Relaxed structures from a DFT study of N on F's site in YOF (R-3m)

They can include metastable forms and reference structures, such as a clean host or a free molecule. Learned potentials proposed many of the starting structures, and made any amorphous part.

A periodic cell (F21NO22Y22, charge -2), relaxed in r2SCAN:
66
Lattice="7.5924 -6.5752 0 -7.5924 -2.1917 6.2998 -1.8981 -7.6711 -6.2998" pbc="T T T"
F 0.002 -8.779 -5.638
Y 1.915 -9.846 -4.577
Y 3.83 -13.179 -4.533
Y -1.912 -9.852 -4.531
O 3.811 -10.983 -4.013
O 0.007 -10.942 -4.004
O -1.891 -7.683 -4.024
O 1.868 -7.688 -4.015
O 0.039 -13.132 -2.269
O -5.739 -9.879 -2.316
O -1.891 -9.883 -2.254
O 1.939 -9.877 -2.325
O 5.693 -9.866 -2.292
O -3.796 -6.581 -2.252
O 0.014 -6.567 -2.255
Y -3.809 -10.989 -1.783
Y 1.93 -7.658 -1.779
Y 0.017 -10.95 -1.739
Y 3.807 -10.966 -1.739
Y -5.69 -7.685 -1.728
Y 5.689 -7.664 -1.744
Y -0.008 -4.38 -1.724
Y -1.888 -7.684 -1.497
F -3.908 -8.857 -0.759
F 0.136 -8.828 -0.754
F -5.691 -12.054 -0.7
F -1.909 -12.086 -0.7
F 1.898 -12.029 -0.673
F -7.6 -8.771 -0.69
F 3.793 -8.761 -0.698
F 1.927 -5.467 -0.691
F -1.89 -5.36 -0.735
F -0.032 -2.171 -0.672
F -1.883 -14.257 0.691
F -3.785 -10.984 0.676
F -0.043 -10.973 0.659
F -5.702 -7.657 0.662
N -1.902 -7.668 0.711
F 5.676 -7.664 0.685
F 1.912 -7.637 0.672
F -3.798 -4.382 0.662
F 0.031 -4.383 0.674
F 3.801 -4.37 0.699
Y -3.649 -8.673 1.638
Y -0.15 -8.672 1.639
Y -1.899 -5.651 1.643
Y -1.899 -12.062 1.74
Y 3.777 -8.788 1.731
Y -5.72 -5.456 1.743
Y 1.919 -5.469 1.746
Y -7.596 -8.793 1.77
O -1.9 -9.95 2.34
O 1.896 -9.874 2.271
O -7.597 -6.586 2.3
O 3.812 -6.577 2.302
O -3.892 -6.515 2.345
O 0.089 -6.518 2.348
O -1.903 -3.249 2.29
O -3.768 -8.74 3.999
O -0.036 -8.742 4.003
O -5.738 -5.451 4.037
O -1.902 -5.518 3.999
Y -5.74 -3.267 4.522
Y -3.806 -6.565 4.558
Y 0.001 -6.567 4.562
F -1.899 -7.664 5.652

A periodic cell (F21NO22Y22), relaxed in r2SCAN:
66
Lattice="7.5924 -6.5752 0 -7.5924 -2.1917 6.2998 -1.8981 -7.6711 -6.2998" pbc="T T T"
F -0.05 -8.768 -5.626
Y 3.794 -13.147 -4.545
Y 1.862 -9.882 -4.541
Y -1.888 -9.805 -4.527
O 0.002 -10.955 -3.987
O 3.764 -10.962 -3.978
O 1.806 -7.738 -3.981
O -1.925 -7.64 -3.953
O 0.019 -13.135 -2.27
O 5.699 -9.872 -2.311
O -1.885 -9.839 -2.264
O -3.827 -6.559 -2.265
O -0.012 -6.567 -2.276
O 1.853 -9.847 -2.214
Y -3.819 -10.948 -1.762
Y 0.037 -4.379 -1.783
Y -0.027 -10.964 -1.713
Y 3.797 -10.945 -1.715
Y -5.706 -7.69 -1.72
Y 1.871 -7.652 -1.716
Y 5.693 -7.696 -1.742
Y -1.971 -7.616 -1.644
F -3.866 -8.869 -0.754
F 0.056 -2.229 -0.779
F -5.725 -12.062 -0.696
F -1.925 -12.065 -0.694
F 1.915 -12.072 -0.678
F -7.612 -8.78 -0.699
F 3.818 -8.756 -0.693
F -1.823 -5.373 -0.741
F 1.911 -5.449 -0.699
F -0.203 -8.63 -0.515
F 0.007 -10.977 0.641
F 5.743 -7.644 0.639
F -1.914 -14.258 0.686
F -3.83 -11.029 0.681
F -5.719 -7.713 0.69
F 1.91 -7.66 0.654
F 3.808 -4.381 0.654
F -3.791 -4.346 0.698
F 0.061 -4.319 0.684
N -2.491 -7.328 1.072
Y -5.701 -5.466 1.633
Y -1.901 -12.098 1.73
Y -3.812 -8.953 1.703
Y -7.611 -8.785 1.749
Y 3.765 -8.757 1.719
Y 1.942 -5.462 1.735
Y -1.732 -5.373 1.689
Y -0.096 -8.712 1.772
O -3.61 -6.681 2.027
O -1.89 -9.953 2.276
O 1.836 -9.859 2.259
O -7.58 -6.572 2.266
O 3.81 -6.575 2.291
O 0.094 -6.535 2.294
O -1.895 -3.171 2.299
O -5.557 -5.545 3.868
O -3.81 -8.778 3.988
O -0.033 -8.75 4.016
O -1.895 -5.47 3.972
O -3.851 -2.208 3.977
Y -5.7 -3.312 4.514
Y -3.726 -6.608 4.553
Y 0.013 -6.566 4.565
F -1.903 -7.653 5.604

A periodic cell (F21NO22Y22, atomic moments summing to 1.5 μB), relaxed in r2SCAN:
66
Lattice="7.5924 -6.5752 0 -7.5924 -2.1917 6.2998 -1.8981 -7.6711 -6.2998" pbc="T T T"
F 0.007 -8.773 -5.622
Y 3.793 -13.149 -4.573
Y -1.894 -9.864 -4.574
Y 1.897 -9.869 -4.563
O -1.909 -7.674 -4.051
O 0.005 -10.954 -4.005
O 3.798 -10.958 -4.008
O 1.877 -7.681 -4.003
O 0.02 -13.132 -2.271
O -5.715 -9.874 -2.311
O -1.895 -9.867 -2.297
O 1.897 -9.861 -2.284
O 5.696 -9.851 -2.299
O -3.802 -6.571 -2.298
O -0.01 -6.577 -2.3
Y -1.923 -7.684 -1.769
Y -3.806 -10.953 -1.738
Y 0.003 -10.951 -1.725
Y 3.799 -10.957 -1.733
Y -5.695 -7.677 -1.739
Y 1.886 -7.671 -1.727
Y 5.69 -7.664 -1.737
Y 0.001 -4.386 -1.743
F -5.695 -12.057 -0.69
F -1.904 -12.046 -0.68
F 1.916 -12.049 -0.674
F -7.594 -8.769 -0.686
F -3.875 -8.814 -0.733
F 3.79 -8.764 -0.692
F -0.008 -8.749 -0.667
F -1.889 -5.479 -0.679
F 1.897 -5.481 -0.687
F 0.006 -2.198 -0.695
F -1.898 -14.235 0.682
F -3.806 -10.966 0.692
F 0.008 -10.96 0.684
F -5.704 -7.677 0.686
N -1.909 -7.669 0.684
F 1.903 -7.669 0.687
F 5.689 -7.679 0.663
F -3.781 -4.374 0.688
F 0.009 -4.382 0.684
F 3.8 -4.379 0.673
Y -1.895 -12.048 1.729
Y -7.604 -8.767 1.731
Y -3.845 -8.794 1.735
Y 3.797 -8.773 1.729
Y -5.689 -5.478 1.722
Y 1.918 -5.466 1.742
Y 0.028 -8.743 1.771
Y -1.861 -5.464 1.768
O 1.905 -9.874 2.292
O -1.902 -9.841 2.262
O -7.594 -6.573 2.286
O -3.778 -6.588 2.259
O 3.803 -6.575 2.288
O 0.058 -6.542 2.329
O -1.89 -3.269 2.3
O -3.806 -8.771 4.004
O -0.002 -8.762 4.021
O -5.682 -5.494 3.996
O -1.895 -5.485 4.017
Y -3.792 -6.581 4.556
Y 0.018 -6.563 4.582
Y -5.691 -3.298 4.562
F -1.902 -7.671 5.613

A periodic cell (F21NO22Y22, charge +2, atomic moments summing to 1.6 μB), relaxed in r2SCAN:
66
Lattice="7.5924 -6.5752 0 -7.5924 -2.1917 6.2998 -1.8981 -7.6711 -6.2998" pbc="T T T"
F 0.021 -8.766 -5.62
Y 3.789 -13.152 -4.563
Y -1.905 -9.832 -4.598
Y 1.894 -9.848 -4.557
O 0.007 -10.951 -4.04
O 3.766 -10.967 -3.999
O -1.895 -7.659 -4.029
O 1.884 -7.683 -3.962
O -0.131 -13.204 -2.397
O -1.91 -9.875 -2.347
O 1.852 -9.869 -2.267
O 5.667 -9.88 -2.26
O -3.826 -6.605 -2.309
O -0.005 -6.596 -2.255
O -5.674 -9.796 -2.217
Y -0.046 -10.981 -1.776
Y -1.899 -7.672 -1.811
Y 3.747 -10.972 -1.743
Y -3.78 -10.924 -1.701
Y 1.879 -7.691 -1.694
Y 5.687 -7.677 -1.731
Y -5.756 -7.634 -1.744
Y -0.017 -4.407 -1.713
F -5.676 -12.073 -0.726
F 1.832 -12.107 -0.728
F -1.91 -12.042 -0.656
F -7.637 -8.739 -0.654
F 3.765 -8.736 -0.652
F 0.01 -2.187 -0.698
F -0.131 -8.853 -0.612
F -1.995 -5.555 -0.629
F 1.88 -5.51 -0.645
F -3.49 -8.661 -0.476
F -3.904 -4.337 0.642
F -1.934 -14.239 0.682
F 0.039 -11.106 0.704
F -3.845 -10.962 0.689
F -5.686 -7.735 0.673
F 5.691 -7.63 0.659
F -0.078 -4.396 0.75
F 3.804 -4.372 0.652
F 1.803 -7.723 0.778
N -0.89 -7.101 1.261
Y 0.125 -9.147 1.732
Y 3.756 -8.673 1.749
Y 1.989 -5.386 1.652
Y -2.148 -5.18 1.702
Y -1.94 -12.103 1.763
Y -7.584 -8.789 1.75
Y -3.848 -8.834 1.792
Y -5.704 -5.602 1.753
O -0.09 -6.607 2.128
O -3.763 -6.605 2.231
O -1.895 -9.89 2.253
O -7.621 -6.62 2.321
O 3.769 -6.523 2.272
O -1.972 -3.141 2.3
O 2 -9.987 2.356
O 0.032 -8.743 3.947
O -1.849 -5.443 3.93
O -3.805 -8.778 4.034
O -5.693 -5.551 4.021
Y -3.77 -6.583 4.539
Y -5.657 -3.312 4.61
Y -0.03 -6.591 4.691
F -1.9 -7.653 5.589

A periodic cell (F21NO22Y22, charge +4), relaxed in r2SCAN:
66
Lattice="7.5924 -6.5752 0 -7.5924 -2.1917 6.2998 -1.8981 -7.6711 -6.2998" pbc="T T T"
F 0.023 -8.806 -5.627
Y 3.797 -13.16 -4.508
Y -1.838 -9.854 -4.545
Y 1.936 -9.867 -4.55
O 1.925 -14.185 -3.993
O 3.798 -11.005 -3.998
O 0.065 -10.935 -4.002
O -1.92 -7.69 -3.972
O 1.788 -7.706 -3.969
O -0.193 -13.262 -2.482
O 5.681 -9.686 -2.405
O -1.863 -9.866 -2.271
O 1.906 -9.871 -2.265
O -5.649 -9.813 -2.216
O -3.823 -6.556 -2.233
O -0.017 -6.605 -2.227
Y -0.018 -10.985 -1.778
Y -1.919 -7.668 -1.765
Y -3.743 -10.929 -1.707
Y 3.782 -10.926 -1.742
Y 1.892 -7.693 -1.725
Y -5.752 -7.648 -1.741
Y 0.013 -4.401 -1.723
Y 5.708 -7.657 -1.551
F -5.549 -12.06 -0.691
F 1.715 -12.08 -0.661
F -7.659 -8.799 -0.681
F 1.982 -5.534 -0.716
F -1.901 -5.418 -0.669
F -1.88 -12.093 -0.642
F 0.031 -8.821 -0.577
F -3.725 -8.725 -0.6
F 3.769 -8.665 -0.599
F 0 -2.256 -0.633
F 3.836 -4.359 0.648
F -3.863 -4.331 0.601
F -1.918 -14.294 0.688
F -5.808 -7.693 0.667
F 5.737 -7.638 0.698
F -0.105 -10.984 0.939
F -3.652 -10.884 0.9
F 1.861 -7.581 0.874
F 0.017 -4.523 0.855
N -1.765 -7.685 1.13
O -1.829 -8.904 1.524
O -0.739 -7.056 1.577
Y 2.061 -5.348 1.621
Y -1.918 -12.253 1.707
Y 0.459 -9.029 1.715
Y -4.131 -8.754 1.675
Y -2.101 -5.172 1.658
Y -7.656 -8.826 1.774
Y 3.873 -8.663 1.794
Y -5.726 -5.569 1.763
O -3.809 -6.574 2.219
O -7.617 -6.661 2.341
O -1.893 -3.161 2.323
O 2.16 -10.001 2.374
O -3.688 -8.847 3.865
O -0.002 -8.809 3.864
O -1.779 -5.51 3.859
O -5.662 -5.543 4.041
Y -3.725 -6.608 4.505
Y -5.599 -3.34 4.643
Y -0.021 -6.63 4.692
F -1.901 -7.667 5.617

A periodic cell (F21NO22Y22, charge -1, atomic moments summing to 0.8 μB), relaxed in r2SCAN:
66
Lattice="7.5924 -6.5752 0 -7.5924 -2.1917 6.2998 -1.8981 -7.6711 -6.2998" pbc="T T T"
F 0.006 -8.778 -5.634
Y -1.905 -9.869 -4.554
Y 1.917 -9.851 -4.575
Y 3.819 -13.171 -4.549
O 3.814 -10.979 -4.015
O 0.009 -10.945 -4.007
O -1.894 -7.69 -4.025
O 1.879 -7.671 -4.014
O 0.036 -13.135 -2.27
O -5.727 -9.881 -2.319
O -1.893 -9.88 -2.275
O 1.938 -9.876 -2.325
O 5.692 -9.847 -2.3
O -3.786 -6.586 -2.271
O -0.001 -6.576 -2.273
Y -3.808 -10.976 -1.759
Y 1.913 -7.669 -1.763
Y 0.022 -10.953 -1.737
Y 3.806 -10.968 -1.739
Y -5.685 -7.685 -1.736
Y 5.69 -7.65 -1.748
Y -0.011 -4.384 -1.726
Y -1.891 -7.704 -1.624
F -5.689 -12.055 -0.7
F -1.909 -12.071 -0.696
F 1.909 -12.032 -0.678
F -7.593 -8.771 -0.686
F -3.897 -8.849 -0.748
F 0.119 -8.829 -0.747
F 3.79 -8.761 -0.699
F 1.911 -5.473 -0.694
F -1.893 -5.447 -0.689
F -0.028 -2.175 -0.676
F -1.885 -14.249 0.687
F -3.795 -10.976 0.687
F -0.026 -10.971 0.67
F -5.702 -7.653 0.671
N -1.903 -7.697 0.708
F 5.678 -7.677 0.678
F 1.909 -7.642 0.681
F -3.79 -4.382 0.674
F 0.017 -4.387 0.677
F 3.799 -4.373 0.691
Y -1.9 -12.051 1.723
Y 3.79 -8.785 1.728
Y -3.756 -8.679 1.689
Y -0.046 -8.677 1.688
Y -1.901 -5.585 1.726
Y -5.724 -5.453 1.74
Y 1.921 -5.464 1.746
Y -7.6 -8.781 1.755
O -1.901 -9.874 2.273
O 1.891 -9.86 2.275
O -7.602 -6.581 2.299
O 3.811 -6.578 2.295
O -3.88 -6.518 2.343
O 0.075 -6.519 2.345
O -1.898 -3.289 2.293
O -3.782 -8.747 3.999
O -0.021 -8.746 4.003
O -5.737 -5.456 4.034
O -1.902 -5.513 4.009
Y -5.722 -3.274 4.543
Y -3.817 -6.564 4.572
Y 0.014 -6.564 4.575
F -1.899 -7.669 5.64

A periodic cell (F21NO22Y22, charge +1, atomic moments summing to 0.7 μB), relaxed in r2SCAN:
66
Lattice="7.5924 -6.5752 0 -7.5924 -2.1917 6.2998 -1.8981 -7.6711 -6.2998" pbc="T T T"
F 0.006 -8.76 -5.609
Y 3.78 -13.156 -4.568
Y 1.888 -9.859 -4.563
Y -1.91 -9.846 -4.588
O -0.004 -10.964 -4.035
O 3.775 -10.97 -4.009
O -1.898 -7.657 -4.021
O 1.886 -7.686 -3.975
O -0.11 -13.194 -2.367
O -1.905 -9.866 -2.329
O 1.87 -9.88 -2.287
O 5.675 -9.876 -2.284
O -3.832 -6.608 -2.314
O 0.005 -6.587 -2.279
O -5.656 -9.795 -2.204
Y -0.037 -10.973 -1.77
Y -1.887 -7.662 -1.792
Y 3.766 -10.976 -1.742
Y -3.779 -10.932 -1.706
Y 1.876 -7.701 -1.693
Y 5.684 -7.688 -1.729
Y -5.756 -7.63 -1.741
Y -0.023 -4.403 -1.716
F -5.71 -12.07 -0.694
F 1.847 -12.092 -0.712
F -1.9 -12.04 -0.665
F -7.637 -8.753 -0.675
F -0.079 -8.849 -0.683
F 3.784 -8.778 -0.667
F -1.988 -5.521 -0.702
F 1.875 -5.502 -0.653
F 0.003 -2.194 -0.684
F -3.484 -8.639 -0.46
F -1.93 -14.245 0.66
F -3.845 -10.963 0.676
F 0.038 -11.041 0.709
F -5.697 -7.723 0.666
F 1.857 -7.723 0.715
F 5.684 -7.634 0.661
F -3.859 -4.366 0.662
F -0.065 -4.379 0.7
F 3.787 -4.387 0.669
N -0.946 -7.129 1.245
Y -1.928 -12.091 1.744
Y 0.083 -9.034 1.739
Y -7.585 -8.776 1.737
Y 1.932 -5.433 1.667
Y -2.083 -5.282 1.72
Y -3.843 -8.819 1.791
Y 3.781 -8.708 1.758
Y -5.704 -5.55 1.759
O -0.066 -6.606 2.192
O -1.918 -9.892 2.263
O -7.616 -6.607 2.301
O -3.802 -6.61 2.264
O 3.759 -6.542 2.276
O -1.935 -3.163 2.31
O 2.012 -9.942 2.361
O -3.813 -8.784 4.044
O 0.005 -8.781 4
O -5.708 -5.53 4.026
O -1.902 -5.446 3.994
Y -3.798 -6.585 4.563
Y -0.045 -6.602 4.636
Y -5.668 -3.306 4.607
F -1.91 -7.658 5.595

A periodic cell (F21NO22Y22, charge +3, atomic moments summing to 0.8 μB), relaxed in r2SCAN:
66
Lattice="7.5924 -6.5752 0 -7.5924 -2.1917 6.2998 -1.8981 -7.6711 -6.2998" pbc="T T T"
F 0.023 -8.801 -5.614
Y 3.803 -13.172 -4.485
Y -1.851 -9.867 -4.529
Y 1.946 -9.862 -4.548
Y -0.041 -6.639 -4.507
O 1.927 -14.2 -3.976
O 3.815 -11.013 -3.999
O 0.066 -10.941 -3.993
O -1.911 -7.694 -3.968
O 1.825 -7.696 -3.966
O -0.204 -13.273 -2.482
O 5.685 -9.657 -2.422
O -1.868 -9.871 -2.256
O 1.932 -9.884 -2.288
O -5.669 -9.833 -2.223
O -3.812 -6.558 -2.213
O -0.009 -6.611 -2.214
Y -0.007 -10.986 -1.774
Y -3.755 -10.937 -1.7
Y 3.799 -10.922 -1.74
Y -5.745 -7.663 -1.727
Y -1.91 -7.675 -1.715
Y 1.907 -7.701 -1.726
Y 0.004 -4.395 -1.708
Y 5.705 -7.642 -1.539
F -5.571 -12.059 -0.676
F 1.708 -12.091 -0.67
F -7.648 -8.788 -0.671
F 1.968 -5.53 -0.708
F -1.896 -5.345 -0.691
F -1.87 -12.095 -0.642
F 0.13 -8.882 -0.632
F -3.796 -8.744 -0.633
F 3.788 -8.709 -0.604
F -0.016 -2.231 -0.623
F -3.87 -4.373 0.621
F -1.907 -14.295 0.694
F -5.785 -7.682 0.687
F 5.722 -7.647 0.716
F 3.82 -4.369 0.671
N -1.708 -7.666 0.842
F 0.032 -4.463 0.848
F -0.093 -10.99 0.937
F -3.668 -10.902 0.889
F 1.908 -7.609 0.857
O -1.845 -8.915 1.383
O -0.677 -6.994 1.457
Y 2.039 -5.373 1.629
Y -1.91 -12.237 1.696
Y 0.372 -8.971 1.698
Y -4.053 -8.711 1.7
Y -2.092 -5.265 1.69
Y 3.852 -8.701 1.801
Y -5.738 -5.544 1.78
O -3.852 -6.55 2.282
O -1.901 -3.197 2.332
O 2.103 -9.977 2.375
O -7.625 -6.664 2.356
O -3.693 -8.835 3.915
O -0.019 -8.793 3.894
O -1.799 -5.509 3.912
O -5.689 -5.519 4.069
Y -3.746 -6.596 4.532
Y -5.632 -3.326 4.637
Y -0.035 -6.63 4.697
F -1.908 -7.663 5.652

A periodic cell (F21NO22Y22, charge +4), relaxed in r2SCAN:
66
Lattice="7.5924 -6.5752 0 -7.5924 -2.1917 6.2998 -1.8981 -7.6711 -6.2998" pbc="T T T"
F 0.029 -8.772 -5.636
Y 3.78 -13.136 -4.585
Y -1.796 -9.826 -4.582
Y 1.863 -9.891 -4.542
O -1.896 -7.62 -4.082
O 0.032 -11.004 -4.032
O 3.781 -10.918 -3.988
O 0.026 -13.178 -2.354
O 5.773 -9.753 -2.405
O -5.606 -9.87 -2.338
O -1.778 -9.79 -2.298
O 0.066 -6.623 -2.306
O -3.847 -6.506 -2.328
O 1.819 -9.759 -2.237
Y -1.933 -7.569 -1.867
Y -0.001 -11.04 -1.805
Y -3.686 -10.939 -1.832
Y 3.798 -10.91 -1.754
Y -5.707 -7.656 -1.846
Y 1.964 -7.612 -1.821
Y 0.092 -4.402 -1.808
Y 5.915 -7.738 -1.539
F -3.764 -8.719 -0.843
F 2.062 -5.483 -0.786
F -1.89 -5.409 -0.759
F -1.815 -12.081 -0.732
F 1.839 -11.922 -0.685
F 3.876 -8.764 -0.691
F -7.485 -8.74 -0.67
F 0.14 -2.277 -0.728
F -5.616 -11.999 -0.645
F -1.226 -7.956 0.182
F 1.752 -7.744 0.472
F -3.627 -10.975 0.622
F 0.104 -4.441 0.588
F -1.909 -14.224 0.665
F 5.796 -7.701 0.679
F -5.565 -7.49 0.663
F 3.827 -4.337 0.683
F -0.166 -10.76 0.794
F -3.76 -4.667 0.871
Y -4.048 -8.939 1.289
Y -1.693 -5.4 1.649
Y -5.843 -5.338 1.629
Y -1.908 -12.183 1.672
Y -7.623 -8.774 1.673
Y 3.88 -8.804 1.704
Y 1.938 -5.499 1.665
Y 0.133 -8.668 1.802
O -5.695 -9.866 2.202
O 1.962 -9.812 2.248
O -7.589 -6.587 2.23
O 3.798 -6.628 2.182
O -1.773 -3.275 2.22
O -3.125 -7.176 2.297
O 0.061 -6.55 2.302
O -2.081 -9.282 2.372
N -2.524 -8.154 3.146
O -5.506 -5.52 3.839
O -3.646 -8.696 3.882
O -1.873 -5.422 3.959
O 0.106 -8.814 4.051
Y 0.017 -6.584 4.55
Y -5.569 -3.283 4.541
Y -3.692 -6.413 4.723
F -1.894 -7.676 5.667

A periodic cell (F21NO22Y22, charge +3, atomic moments summing to 0.8 μB), relaxed in r2SCAN:
66
Lattice="7.5924 -6.5752 0 -7.5924 -2.1917 6.2998 -1.8981 -7.6711 -6.2998" pbc="T T T"
F -0.024 -8.82 -5.636
Y -1.877 -9.872 -4.564
Y 1.896 -9.905 -4.572
Y 3.752 -13.19 -4.532
O 0.018 -10.982 -4.032
O 3.765 -11.032 -4.045
O -1.947 -7.699 -3.979
O 1.8 -7.737 -4.012
O -0.209 -13.278 -2.487
O 5.665 -9.704 -2.467
O -1.886 -9.876 -2.286
O 1.883 -9.914 -2.301
O -3.856 -6.576 -2.258
O -0.023 -6.635 -2.259
O -5.662 -9.831 -2.229
Y -0.046 -11.019 -1.805
Y 3.775 -10.941 -1.776
Y -5.787 -7.663 -1.758
Y 1.885 -7.728 -1.757
Y -3.767 -10.944 -1.711
Y -1.92 -7.675 -1.749
Y -0.019 -4.413 -1.747
Y 5.692 -7.679 -1.586
F -1.895 -12.129 -0.689
F 1.668 -12.098 -0.655
F -7.68 -8.803 -0.717
F 3.799 -8.759 -0.659
F 1.907 -5.556 -0.736
F -1.932 -5.397 -0.737
F -0.047 -2.262 -0.651
F -5.581 -12.04 -0.64
F 0.038 -8.888 -0.635
F -3.709 -8.703 -0.595
F -1.95 -14.34 0.632
F -5.797 -7.726 0.649
F -3.87 -4.379 0.59
F 3.763 -4.417 0.629
F 1.927 -7.685 0.742
F 5.697 -7.652 0.676
F -0.028 -4.45 0.753
F -0.174 -10.981 0.948
F -3.568 -10.852 0.903
N -1.414 -7.435 1.135
Y -1.93 -12.307 1.647
Y 1.945 -5.43 1.605
Y 0.403 -9.002 1.678
Y -7.659 -8.855 1.74
Y -4.072 -8.735 1.684
O -1.809 -8.589 1.659
Y -5.747 -5.571 1.749
Y -2.105 -5.248 1.683
Y 3.849 -8.713 1.769
O -0.377 -6.855 1.935
O -3.864 -6.569 2.227
O 2.119 -10.002 2.349
O -7.628 -6.696 2.306
O 3.768 -6.555 2.284
O -1.909 -3.19 2.316
O -3.743 -8.862 3.9
O 0.005 -8.895 3.894
O -1.884 -5.481 3.916
O -5.704 -5.539 4.046
Y -3.781 -6.623 4.507
Y -0.082 -6.677 4.563
Y -5.643 -3.346 4.62
F -1.929 -7.689 5.576

A periodic cell (F21NO22Y22, charge +2, atomic moments summing to 1.5 μB), relaxed in r2SCAN:
66
Lattice="7.5924 -6.5752 0 -7.5924 -2.1917 6.2998 -1.8981 -7.6711 -6.2998" pbc="T T T"
F 0.028 -8.738 -5.678
Y 3.803 -13.133 -4.612
Y -1.893 -9.806 -4.645
Y 1.908 -9.827 -4.624
O 3.778 -10.951 -4.066
O 0.017 -10.93 -4.103
O -1.883 -7.64 -4.071
O 1.907 -7.652 -4.029
O -0.177 -13.22 -2.512
O -1.892 -9.854 -2.388
O -3.811 -6.584 -2.355
O 1.869 -9.851 -2.346
O -5.674 -9.781 -2.284
O 5.664 -9.85 -2.317
O 0.004 -6.575 -2.313
Y -0.034 -10.971 -1.848
Y 3.754 -10.954 -1.808
Y -3.772 -10.898 -1.757
Y -1.886 -7.652 -1.843
Y 1.891 -7.673 -1.77
Y 5.695 -7.654 -1.79
Y -5.748 -7.625 -1.804
Y -0.018 -4.382 -1.775
F -5.663 -12.052 -0.779
F 1.812 -12.097 -0.812
F -1.895 -12.033 -0.717
F -0.05 -8.842 -0.695
F -7.62 -8.71 -0.714
F 3.75 -8.695 -0.699
F -1.965 -5.482 -0.708
F 1.894 -5.491 -0.723
F 0.013 -2.18 -0.738
F -3.551 -8.664 -0.581
F -1.922 -14.231 0.622
F 0.044 -11.082 0.639
F -3.822 -10.941 0.63
F -5.676 -7.699 0.621
F 5.701 -7.606 0.602
F 3.798 -4.358 0.6
F -3.902 -4.322 0.57
F -0.059 -4.413 0.728
F 1.79 -7.659 0.771
N -1.28 -7.308 1.041
Y 1.981 -5.376 1.573
Y -2.138 -5.151 1.647
Y -1.931 -12.08 1.701
Y 0.141 -9.12 1.676
Y -7.574 -8.764 1.695
Y -3.812 -8.792 1.72
Y 3.761 -8.651 1.69
Y -5.707 -5.573 1.696
O -0.41 -6.786 1.84
O -1.877 -9.886 2.206
O -3.777 -6.562 2.19
O 3.782 -6.497 2.22
O -1.962 -3.111 2.242
O 2.01 -9.964 2.292
O -7.62 -6.598 2.268
O 0.045 -8.721 3.894
O -1.83 -5.419 3.866
O -3.787 -8.749 3.962
O -5.695 -5.52 3.969
Y -3.768 -6.553 4.48
Y -0.04 -6.58 4.641
Y -5.651 -3.292 4.55
F -1.905 -7.628 5.537

A periodic cell (F21NO22Y22, charge +1, atomic moments summing to 0.7 μB), relaxed in r2SCAN:
66
Lattice="7.5924 -6.5752 0 -7.5924 -2.1917 6.2998 -1.8981 -7.6711 -6.2998" pbc="T T T"
F -0.031 -8.796 -5.628
Y 3.793 -13.162 -4.557
Y -1.866 -9.826 -4.565
Y 1.851 -9.933 -4.533
O -0.001 -11.006 -3.998
O 3.765 -10.981 -3.976
O 1.792 -7.785 -3.976
O -1.91 -7.657 -3.995
O -0.004 -13.185 -2.281
O -5.715 -9.888 -2.292
O -1.865 -9.861 -2.302
O 5.696 -9.889 -2.302
O -3.813 -6.59 -2.278
O 0.001 -6.581 -2.311
O 1.846 -9.88 -2.204
Y -1.929 -7.655 -1.763
Y 0.035 -4.4 -1.783
Y -3.801 -10.953 -1.742
Y -0.03 -11.002 -1.726
Y 3.794 -10.974 -1.713
Y -5.698 -7.705 -1.722
Y 1.858 -7.688 -1.698
Y 5.699 -7.703 -1.742
F 0.059 -2.245 -0.771
F -5.724 -12.096 -0.682
F -1.911 -12.062 -0.683
F 1.911 -12.113 -0.671
F -3.776 -8.854 -0.712
F -7.596 -8.794 -0.678
F 3.809 -8.782 -0.681
F -1.82 -5.472 -0.707
F 1.892 -5.482 -0.67
F -0.227 -8.622 -0.508
F 5.737 -7.674 0.639
F -1.925 -14.263 0.673
F -3.844 -11.061 0.686
F 0.033 -10.972 0.657
F -5.674 -7.735 0.723
F 1.899 -7.709 0.68
F -3.773 -4.402 0.712
F 3.809 -4.421 0.655
F 0.047 -4.326 0.682
N -2.695 -7.234 1.157
Y -1.912 -12.108 1.73
Y -3.89 -9.034 1.733
Y -7.605 -8.789 1.72
Y 3.794 -8.77 1.729
Y -5.734 -5.47 1.656
Y 1.922 -5.511 1.739
Y -1.73 -5.297 1.715
Y 0.011 -8.796 1.785
O -3.613 -6.698 2.081
O -1.898 -9.913 2.253
O 1.879 -9.889 2.284
O -7.591 -6.575 2.254
O 0.018 -6.587 2.258
O 3.807 -6.597 2.29
O -1.879 -3.172 2.308
O -5.564 -5.578 3.882
O -3.832 -8.798 3.991
O -0.002 -8.783 4.022
O -1.905 -5.481 3.98
Y -5.676 -3.334 4.55
Y -3.747 -6.618 4.622
Y -0.003 -6.599 4.567
F -1.905 -7.69 5.597
